Relaxed structures: CaScSe2

Films of CaScSe2 with (11-20) faces were cut to different thicknesses. Each has the bulk's composition, and bare surfaces. Indices refer to the conventional cell of the ordered crystal (R-3m). On the cubic axes of the simpler crystal in which Ca and Sc aren't told apart, (11-20) is of the type {110}. The in-plane lattice was held at the bulk's, and all atoms relaxed.

CaScSe2 (R-3m), relaxed in PBEsol:
{"group": "R-3m", "cell": {"a": 3.93, "c": 19.716}, "sites": [["Ca", "3a", 0, 0, 0], ["Sc", "3b", 0, 0, 0.5], ["Se", "6c", 0, 0, 0.244]]}

The (11-20) surface of CaScSe2 (R-3m), 3.9 Å film, relaxed in r2SCAN:
8
Lattice="7.0272 -0.0053 0 -2.2515 6.5191 0 0 0 14.9652" pbc="T T F"
Se 1.332 1.481 6.331
Se 3.444 5.033 6.331
Ca -1.126 3.26 6.638
Sc 3.514 -0.003 7.084
Sc 2.388 3.257 7.882
Ca 0 0 8.327
Se 4.57 1.773 8.634
Se 0.206 4.741 8.634

The (11-20) surface of CaScSe2 (R-3m), 3.9 Å film, relaxed in PBEsol:
8
Lattice="6.9532 0.001 0 -2.222 6.4338 0 0 0 14.9652" pbc="T T F"
Se 1.317 1.46 6.332
Se 3.415 4.975 6.332
Ca -1.111 3.217 6.636
Sc 3.477 0 7.083
Sc 2.366 3.217 7.882
Ca 0 0 8.329
Se 4.526 1.758 8.633
Se 0.206 4.677 8.633

The (11-20) surface of CaScSe2 (R-3m), 5.9 Å film, relaxed in r2SCAN:
12
Lattice="7.0272 -0.0053 0 -2.2515 6.5191 0 0 0 16.9305" pbc="T T F"
Se 1.388 1.609 6.417
Se 3.388 4.905 6.417
Ca -1.126 3.26 6.454
Sc 3.514 -0.003 6.882
Ca 0 0 8.465
Se 4.681 1.731 8.465
Sc 2.388 3.257 8.465
Se 0.094 4.783 8.465
Sc 3.514 -0.003 10.049
Se 1.388 1.609 10.514
Ca -1.126 3.26 10.476
Se 3.388 4.905 10.514

The (11-20) surface of CaScSe2 (R-3m), 5.9 Å film, relaxed in PBEsol:
12
Lattice="6.9532 0.001 0 -2.222 6.4338 0 0 0 16.9305" pbc="T T F"
Se 1.378 1.591 6.425
Se 3.353 4.843 6.425
Ca -1.111 3.217 6.465
Sc 3.477 0 6.886
Ca 0 0 8.465
Se 4.633 1.712 8.465
Sc 2.366 3.217 8.465
Se 0.098 4.723 8.465
Sc 3.477 0 10.045
Se 1.378 1.591 10.506
Ca -1.111 3.217 10.466
Se 3.353 4.843 10.506

The (11-20) surface of CaScSe2 (R-3m), 7.9 Å film, relaxed in r2SCAN:
16
Lattice="7.0272 -0.0053 0 -2.2515 6.5191 0 0 0 18.8957" pbc="T T F"
Se 1.42 1.61 6.345
Se 3.356 4.904 6.345
Ca -1.126 3.26 6.538
Sc 3.514 -0.003 6.929
Ca 0 0 8.27
Sc 2.388 3.257 8.393
Se 4.649 1.68 8.532
Se 0.127 4.834 8.532
Se 1.253 1.574 10.364
Se 3.523 4.94 10.364
Sc 3.514 -0.003 10.503
Ca -1.126 3.26 10.626
Sc 2.388 3.257 11.967
Ca 0 0 12.357
Se 4.481 1.644 12.551
Se 0.294 4.87 12.551

The (11-20) surface of CaScSe2 (R-3m), 7.9 Å film, relaxed in PBEsol:
16
Lattice="6.9532 0.001 0 -2.222 6.4338 0 0 0 18.8957" pbc="T T F"
Se 1.412 1.599 6.368
Se 3.319 4.836 6.368
Ca -1.111 3.217 6.574
Sc 3.477 0 6.956
Ca 0 0 8.28
Sc 2.366 3.217 8.409
Se 4.603 1.662 8.553
Se 0.129 4.773 8.553
Se 1.24 1.556 10.343
Se 3.492 4.879 10.343
Sc 3.477 0 10.486
Ca -1.111 3.217 10.616
Sc 2.366 3.217 11.939
Ca 0 0 12.321
Se 4.43 1.619 12.528
Se 0.301 4.816 12.528
